Relaxed structures: In3Ga2P2As3

The amount of Si in In3Ga2P2As3 was varied, by putting it in place of one As atom (site 3 of 3) in cells of 30 and 20 atoms. In each cell the atoms and the lattice relaxed.

In3Ga2P2As3 (R3m), relaxed in r2SCAN (VASP):
{"group": "R3m", "cell": {"a": 4.133, "c": 50.865}, "sites": [["As", "3a", 0, 0, 0.2034], ["As", "3a", 0, 0, 0.3942], ["As", "3a", 0, 0, 0.7989], ["Ga", "3a", 0, 0, 0.0455], ["Ga", "3a", 0, 0, 0.6519], ["In", "3a", 0, 0, 0.255], ["In", "3a", 0, 0, 0.446], ["In", "3a", 0, 0, 0.8505], ["P", "3a", 0, 0, 0.6055], ["P", "3a", 0, 0, 0.999]]}

In3Ga2P2As3 (R3m), relaxed in PBEsol (VASP):
{"group": "R3m", "cell": {"a": 4.121, "c": 50.723}, "sites": [["As", "3a", 0, 0, 0.2034], ["As", "3a", 0, 0, 0.3941], ["As", "3a", 0, 0, 0.7989], ["Ga", "3a", 0, 0, 0.0455], ["Ga", "3a", 0, 0, 0.652], ["In", "3a", 0, 0, 0.2551], ["In", "3a", 0, 0, 0.4459], ["In", "3a", 0, 0, 0.8505], ["P", "3a", 0, 0, 0.6056], ["P", "3a", 0, 0, 0.9989]]}

Si substituting for As (site 3 of 3) in In3Ga2P2As3 (R3m), 11.1% Si, relaxed in r2SCAN (VASP):
30
Lattice="0.0005 7.1319 -0.0004 -6.1756 3.5655 -0.0008 -2.0568 1.1875 17.0061" pbc="T T T"
Ga -6.122 3.535 2.343
Ga -2.112 3.536 2.343
Ga -4.118 7.193 2.343
Si -4.117 2.377 3.088
As -6.176 5.943 3.074
As -2.059 5.944 3.075
In -4.117 2.377 5.645
In -6.175 5.942 5.707
In -2.057 5.943 5.707
As -2.07 1.195 6.754
As -4.116 4.741 6.754
As -6.163 8.326 6.753
In -2.054 1.186 9.363
In -4.115 4.758 9.363
In -6.178 8.316 9.362
As -6.171 3.563 10.389
As -2.06 3.563 10.393
As -4.115 7.134 10.393
In -6.174 3.564 13.025
In -2.057 3.565 13.03
In -4.115 7.131 13.03
P -4.117 2.377 13.9
P -6.174 5.94 13.899
P -2.055 5.943 13.899
Ga -4.118 2.378 16.271
Ga -6.174 5.938 16.271
Ga -2.053 5.944 16.272
P -2.064 1.192 16.965
P -4.107 4.758 16.964
P -6.174 8.31 16.964

Si substituting for As (site 3 of 3) in In3Ga2P2As3 (R3m), 11.1% Si, relaxed in PBEsol (VASP):
30
Lattice="0.0008 7.1079 -0.0005 -6.1544 3.5532 -0.0011 -2.0492 1.1831 16.9564" pbc="T T T"
Ga -6.102 3.523 2.337
Ga -2.104 3.524 2.338
Ga -4.103 7.168 2.338
Si -4.103 2.369 3.073
As -6.154 5.922 3.059
As -2.051 5.923 3.06
In -4.102 2.368 5.62
In -6.153 5.922 5.683
In -2.05 5.923 5.683
As -2.064 1.192 6.731
As -4.102 4.723 6.73
As -6.14 8.299 6.73
In -2.047 1.182 9.332
In -4.1 4.743 9.332
In -6.156 8.287 9.331
As -6.15 3.55 10.362
As -2.053 3.551 10.367
As -4.101 7.11 10.367
In -6.152 3.552 12.989
In -2.05 3.552 12.997
In -4.1 7.107 12.996
P -4.103 2.369 13.863
P -6.152 5.919 13.861
P -2.047 5.923 13.862
Ga -4.105 2.37 16.231
Ga -6.152 5.916 16.23
Ga -2.044 5.924 16.231
P -2.058 1.188 16.915
P -4.092 4.742 16.914
P -6.152 8.281 16.914

Si substituting for As (site 3 of 3) in In3Ga2P2As3 (R3m), 16.7% Si, relaxed in r2SCAN (VASP) (doubtful: two programs disagree under PBEsol):
20
Lattice="-2.0546 -3.5586 0 2.0546 -3.5586 0 0 2.3724 34.1789" pbc="T T T"
Ga 0 0 2.324
As 0 -4.745 3.117
In 0 -4.745 5.747
As 0 -2.372 6.778
In 0 -2.372 9.401
As 0 0 10.421
In 0 0 13.068
P 0 -4.745 13.939
Ga 0 -4.745 16.317
P 0 -2.372 17.024
Ga 0 -2.372 19.398
Si 0 0 20.222
In 0 0 22.796
As 0 -4.745 23.927
In 0 -4.745 26.526
As 0 -2.372 27.568
In 0 -2.372 30.188
P 0 0 31.083
Ga 0 0 33.434
P 0 -4.745 34.144

Si substituting for As (site 3 of 3) in In3Ga2P2As3 (R3m), 16.7% Si, relaxed in PBEsol (VASP) (doubtful: two programs disagree under PBEsol):
20
Lattice="-2.0465 -3.5446 0 2.0465 -3.5446 0 0 2.3631 34.0855" pbc="T T T"
Ga 0 0 2.317
As 0 -4.726 3.107
In 0 -4.726 5.728
As 0 -2.363 6.763
In 0 -2.363 9.377
As 0 0 10.403
In 0 0 13.042
P 0 -4.726 13.91
Ga 0 -4.726 16.284
P 0 -2.363 16.983
Ga 0 -2.363 19.355
Si 0 0 20.151
In 0 0 22.715
As 0 -4.726 23.853
In 0 -4.726 26.443
As 0 -2.363 27.492
In 0 -2.363 30.105
P 0 0 30.998
Ga 0 0 33.347
P 0 -4.726 34.047
